Relaxed structures: Mn5S6

In Mn5S6, every Mn atom was replaced by V, Fe or Mo. Each began in the structure of Mn5S6, and the atoms and the lattice relaxed within its symmetry.

Mn5S6 (P-31c), spin-polarized, not the ground state, relaxed in PBEsol (GPAW):
{"group": "P-31c", "cell": {"a": 5.594, "c": 10.95}, "sites": [["Mn", "2a", 0, 0, 0.25], ["Mn", "2b", 0, 0, 0], ["Mn", "2c", "1/3", "2/3", 0.25], ["Mn", "4f", "1/3", "2/3", 0.5082], ["S", "12i", 0.0022, 0.3383, 0.1261]]}

Mn5S6 (P-31c), spin-polarized, not the ground state, relaxed in OFR2 (VASP) (doubtful):
{"group": "P-31c", "cell": {"a": 5.758, "c": 11.131}, "sites": [["Mn", "2a", 0, 0, 0.25], ["Mn", "2b", 0, 0, 0], ["Mn", "2c", "1/3", "2/3", 0.25], ["Mn", "4f", "1/3", "2/3", 0.5111], ["S", "12i", 0.0114, 0.3485, 0.1225]]}

V5S6 (P-31c), unstable to distortion according to a learned potential, relaxed in r2SCAN (VASP):
{"group": "P-31c", "cell": {"a": 5.525, "c": 11.905}, "sites": [["S", "12i", 0.0069, 0.3392, 0.6263], ["V", "2a", 0, 0, 0.25], ["V", "2b", 0, 0, 0], ["V", "2c", "1/3", "2/3", 0.25], ["V", "4f", "1/3", "2/3", 0.5015]]}

Fe5S6 (P-31c), unstable to distortion according to a learned potential, relaxed in r2SCAN (VASP):
{"group": "P-31c", "cell": {"a": 5.766, "c": 10.002}, "sites": [["Fe", "2a", 0, 0, 0.25], ["Fe", "2b", 0, 0, 0], ["Fe", "2c", "1/3", "2/3", 0.25], ["Fe", "4f", "1/3", "2/3", 0.5185], ["S", "12i", 0.0057, 0.3361, 0.123]]}

Mo5S6 (P-31c), unstable to distortion according to a learned potential, relaxed in r2SCAN (VASP):
{"group": "P-31c", "cell": {"a": 5.622, "c": 12.426}, "sites": [["Mo", "2a", 0, 0, 0.25], ["Mo", "2b", 0, 0, 0], ["Mo", "2c", "1/3", "2/3", 0.25], ["Mo", "4f", "1/3", "2/3", 0.503], ["S", "12i", 0.0121, 0.3438, 0.6286]]}

Mo5S6 (P-31c), unstable to distortion according to a learned potential, relaxed in OFR2 (VASP):
{"group": "P-31c", "cell": {"a": 5.582, "c": 12.437}, "sites": [["Mo", "2a", 0, 0, 0.25], ["Mo", "2b", 0, 0, 0], ["Mo", "2c", "1/3", "2/3", 0.25], ["Mo", "4f", "1/3", "2/3", 0.502], ["S", "12i", 0.0135, 0.3452, 0.629]]}
